Relaxed structures: In5GaP3As3

One point defect at a time was put into In5GaP3As3: P vacancy (site 1 of 3); In vacancy (site 2 of 5); Ga-on-In antisite (site 5 of 5). The perfect cell has 24 atoms. Its lattice was held, and the atoms relaxed.

In5GaP3As3 (Pm), relaxed in r2SCAN:
{"group": "Pm", "cell": {"a": 7.27, "b": 4.189, "c": 10.28, "beta": 90.0}, "sites": [["As", "1a", 0.3357, 0, 0.9198], ["As", "1b", 0.1516, 0.5, 0.5835], ["As", "1b", 0.8302, 0.5, 0.902], ["Ga", "1b", 0.828, 0.5, 0.6626], ["In", "1a", 0.3402, 0, 0.6648], ["In", "1a", 0.6702, 0, 0.3403], ["In", "1a", 0.9959, 0, 0.9969], ["In", "1b", 0.1634, 0.5, 0.3271], ["In", "1b", 0.5043, 0.5, 0.0094], ["P", "1a", 0.6813, 0, 0.5904], ["P", "1a", 0.9963, 0, 0.2452], ["P", "1b", 0.5029, 0.5, 0.258]]}

In5GaP3As3 (Pm), relaxed in PBEsol:
{"group": "Pm", "cell": {"a": 7.247, "b": 4.171, "c": 10.248, "beta": 90.01}, "sites": [["As", "1a", 0.1516, 0, 0.5833], ["As", "1a", 0.8298, 0, 0.9019], ["As", "1b", 0.3356, 0.5, 0.9196], ["Ga", "1a", 0.8273, 0, 0.662], ["In", "1a", 0.1636, 0, 0.327], ["In", "1a", 0.5047, 0, 0.0102], ["In", "1b", 0.3408, 0.5, 0.6644], ["In", "1b", 0.6703, 0.5, 0.3404], ["In", "1b", 0.996, 0.5, 0.9973], ["P", "1a", 0.5029, 0, 0.2584], ["P", "1b", 0.6812, 0.5, 0.5902], ["P", "1b", 0.9962, 0.5, 0.2454]]}

In5GaP3As3 (Pm), relaxed in r2SCAN+rVV10:
{"group": "Pm", "cell": {"a": 7.241, "b": 4.173, "c": 10.241, "beta": 90.01}, "sites": [["As", "1a", 0.3358, 0, 0.9198], ["As", "1b", 0.1514, 0.5, 0.5835], ["As", "1b", 0.83, 0.5, 0.9018], ["Ga", "1b", 0.8278, 0.5, 0.6625], ["In", "1a", 0.3403, 0, 0.6647], ["In", "1a", 0.6703, 0, 0.3405], ["In", "1a", 0.9958, 0, 0.9966], ["In", "1b", 0.1633, 0.5, 0.3271], ["In", "1b", 0.5044, 0.5, 0.0097], ["P", "1a", 0.6815, 0, 0.5905], ["P", "1a", 0.9962, 0, 0.245], ["P", "1b", 0.5029, 0.5, 0.2584]]}

A neutral P vacancy (site 1 of 3) in In5GaP3As3 (Pm), 24-atom cell, relaxed in r2SCAN:
23
Lattice="0 -8.3789 0 7.2697 -4.1894 -0.0002 -0.0003 4.1894 10.28" pbc="T T T"
In 7.244 -8.375 0.122
In 7.244 -4.193 0.122
As 4.726 -8.533 0.737
As 4.726 -4.036 0.737
As 1.246 -6.284 1.043
As 1.292 -2.095 0.972
In 4.757 -8.435 3.388
In 4.757 -4.134 3.388
Ga 1.265 -6.284 3.502
Ga 1.295 -2.095 3.502
As 6.132 -6.284 4.182
P 2.333 -4.213 4.317
As 6.17 -2.095 4.296
P 2.333 0.024 4.317
In 6.28 -6.284 6.821
In 2.467 -4.256 6.938
In 6.074 -2.095 6.929
In 2.467 0.067 6.938
P 3.632 -2.095 7.705
P 0.036 -4.203 7.814
P 0.036 0.013 7.814
In 3.446 -6.284 9.598
In 3.662 -2.095 10.275

A neutral P vacancy (site 1 of 3) in In5GaP3As3 (Pm), 24-atom cell, relaxed in PBEsol:
23
Lattice="0 -8.3421 0 7.2467 -4.1711 -0.0004 -0.0006 4.1711 10.2475" pbc="T T T"
In 3.668 -6.257 0.011
In 7.223 -8.331 0.132
In 7.223 -4.182 0.132
As 4.705 -8.521 0.726
As 4.705 -3.992 0.726
As 1.25 -6.257 1.039
As 1.321 -2.086 0.963
In 4.742 -8.4 3.374
In 4.742 -4.113 3.374
Ga 1.265 -6.257 3.492
Ga 1.295 -2.086 3.496
As 6.11 -6.257 4.167
P 2.328 -4.194 4.305
As 6.153 -2.086 4.288
P 2.328 0.023 4.305
In 6.21 -6.257 6.816
In 2.445 -4.216 6.909
In 6.062 -2.086 6.915
In 2.445 0.045 6.909
P 3.629 -2.086 7.695
P 0.034 -4.18 7.799
P 0.034 0.009 7.799
In 3.434 -6.257 9.496

A neutral P vacancy (site 1 of 3) in In5GaP3As3 (Pm), 24-atom cell, relaxed in r2SCAN+rVV10:
23
Lattice="0 -8.3454 0 7.2414 -4.1727 -0.0003 -0.0005 4.1727 10.2412" pbc="T T T"
In 7.215 -8.342 0.128
In 7.215 -4.176 0.128
As 4.701 -8.512 0.726
As 4.701 -4.006 0.726
As 1.246 -6.259 1.042
As 1.297 -2.086 0.97
In 4.736 -8.405 3.37
In 4.736 -4.113 3.37
Ga 1.261 -6.259 3.49
Ga 1.294 -2.086 3.495
As 6.105 -6.259 4.157
P 2.324 -4.198 4.307
As 6.148 -2.086 4.282
P 2.324 0.025 4.307
In 6.238 -6.259 6.794
In 2.465 -4.25 6.92
In 6.052 -2.086 6.908
In 2.465 0.077 6.92
P 3.617 -2.086 7.676
P 0.037 -4.183 7.788
P 0.037 0.011 7.788
In 3.424 -6.259 9.524
In 3.655 -2.086 10.238

A neutral In vacancy (site 2 of 5) in In5GaP3As3 (Pm), 24-atom cell, relaxed in r2SCAN:
23
Lattice="0 -8.3789 0 7.2697 -4.1894 -0.0002 -0.0003 4.1894 10.28" pbc="T T T"
In 7.252 -8.405 0.069
In 7.252 -4.163 0.069
As 4.676 -8.113 0.712
As 4.676 -4.455 0.712
As 1.408 -6.284 0.971
As 1.239 -2.095 1.009
In 4.782 -8.354 3.345
In 4.782 -4.215 3.345
Ga 1.262 -6.284 3.448
Ga 1.25 -2.095 3.484
P 2.33 -4.187 4.235
As 6.139 -2.095 4.218
P 2.33 -0.002 4.235
As 6.157 -6.284 4.287
In 2.451 -4.148 6.847
In 2.451 -0.042 6.847
In 6.086 -6.284 6.939
In 6.062 -2.095 6.923
P 3.623 -6.284 7.671
P 0.044 -4.196 7.767
P 3.661 -2.095 7.754
P 0.044 0.007 7.767
In 3.675 -6.284 10.252

A neutral In vacancy (site 2 of 5) in In5GaP3As3 (Pm), 24-atom cell, relaxed in PBEsol:
23
Lattice="0 -8.3421 0 7.2467 -4.1711 -0.0004 -0.0006 4.1711 10.2475" pbc="T T T"
In 7.213 -8.39 0.077
In 7.213 -4.123 0.077
As 4.614 -7.991 0.673
As 4.614 -4.523 0.673
As 1.493 -6.257 0.935
As 1.233 -2.086 1.004
In 4.76 -8.313 3.309
In 4.76 -4.2 3.309
Ga 1.266 -6.257 3.422
Ga 1.254 -2.086 3.48
P 2.33 -4.169 4.232
As 6.114 -2.086 4.182
P 2.33 -0.002 4.232
As 6.134 -6.257 4.269
In 2.455 -4.114 6.842
In 2.455 -0.057 6.842
In 6.066 -6.257 6.921
In 6.021 -2.086 6.891
P 3.613 -6.257 7.659
P 0.044 -4.184 7.744
P 0.044 0.013 7.744
P 3.655 -2.086 7.825
In 3.684 -6.257 10.236

A neutral In vacancy (site 2 of 5) in In5GaP3As3 (Pm), 24-atom cell, relaxed in r2SCAN+rVV10:
23
Lattice="0 -8.3454 0 7.2414 -4.1727 -0.0003 -0.0005 4.1727 10.2412" pbc="T T T"
In 7.219 -8.381 0.074
In 7.219 -4.137 0.074
As 4.639 -8.048 0.69
As 4.639 -4.47 0.69
As 1.44 -6.259 0.954
As 1.233 -2.086 1.005
In 4.76 -8.318 3.32
In 4.76 -4.2 3.32
Ga 1.26 -6.259 3.43
Ga 1.248 -2.086 3.472
P 2.322 -4.17 4.223
As 6.112 -2.086 4.191
P 2.322 -0.003 4.223
As 6.132 -6.259 4.266
In 2.447 -4.124 6.829
In 2.447 -0.049 6.829
In 6.063 -6.259 6.912
In 6.029 -2.086 6.892
P 3.61 -6.259 7.644
P 0.044 -4.182 7.739
P 0.044 0.009 7.739
P 3.648 -2.086 7.776
In 3.667 -6.259 10.219

A neutral Ga-on-In antisite (site 5 of 5) in In5GaP3As3 (Pm), 24-atom cell, relaxed in r2SCAN:
24
Lattice="0 -8.3789 0 7.2697 -4.1894 -0.0002 -0.0003 4.1894 10.28" pbc="T T T"
In 0.029 -8.379 0.024
In 0.004 -4.189 0.025
As 4.831 -4.189 0.822
As 4.835 -8.379 0.969
As 1.229 -6.28 0.997
As 1.229 -2.099 0.997
Ga 4.801 -8.379 3.449
In 4.8 -4.189 3.442
Ga 1.254 -6.274 3.461
Ga 1.254 -2.104 3.461
As 6.11 -6.368 4.232
P 2.321 -4.189 4.213
As 6.11 -2.011 4.232
P 2.423 0 4.186
In 2.398 -4.189 6.786
In 2.42 0 6.787
In 6.069 -6.297 6.883
In 6.069 -2.082 6.883
P 3.618 -6.273 7.656
P 0.022 -4.189 7.749
P 3.618 -2.106 7.656
P 0.013 0 7.726
In 3.618 -6.261 10.221
In 3.618 -2.117 10.221

A neutral Ga-on-In antisite (site 5 of 5) in In5GaP3As3 (Pm), 24-atom cell, relaxed in PBEsol:
24
Lattice="0 -8.3421 0 7.2467 -4.1711 -0.0004 -0.0006 4.1711 10.2475" pbc="T T T"
In 0.03 -8.342 0.02
In 0.002 -4.171 0.017
As 4.818 -4.171 0.823
As 4.82 -8.342 0.967
As 1.228 -6.251 0.995
As 1.228 -2.091 0.995
Ga 4.779 -8.342 3.445
In 4.782 -4.171 3.438
Ga 1.254 -6.25 3.459
Ga 1.254 -2.092 3.459
As 6.091 -6.341 4.22
P 2.314 -4.171 4.202
As 6.091 -2.002 4.22
P 2.413 0 4.175
In 2.39 -4.171 6.763
In 2.41 0 6.764
In 6.049 -6.269 6.86
In 6.049 -2.073 6.86
P 3.607 -6.246 7.628
P 3.607 -2.096 7.628
P 0.023 -4.171 7.724
P 0.014 0 7.699
In 3.604 -6.234 10.179
In 3.604 -2.109 10.179

A neutral Ga-on-In antisite (site 5 of 5) in In5GaP3As3 (Pm), 24-atom cell, relaxed in r2SCAN+rVV10:
24
Lattice="0 -8.3454 0 7.2414 -4.1727 -0.0003 -0.0005 4.1727 10.2412" pbc="T T T"
In 0.03 -8.345 0.026
In 0.003 -4.173 0.025
As 4.813 -4.173 0.819
As 4.815 -8.345 0.968
As 1.225 -6.254 0.996
As 1.225 -2.091 0.996
Ga 4.781 -8.345 3.438
Ga 1.25 -6.251 3.45
In 4.782 -4.173 3.43
Ga 1.25 -2.095 3.45
As 6.087 -6.344 4.215
P 2.31 -4.173 4.195
As 6.087 -2.002 4.215
P 2.413 0 4.169
In 2.388 -4.173 6.758
In 2.409 0 6.76
In 6.046 -6.272 6.856
In 6.046 -2.073 6.856
P 3.604 -6.248 7.625
P 3.604 -2.097 7.625
P 0.023 -4.173 7.722
P 0.013 0 7.697
In 3.603 -6.236 10.18
In 3.603 -2.11 10.18
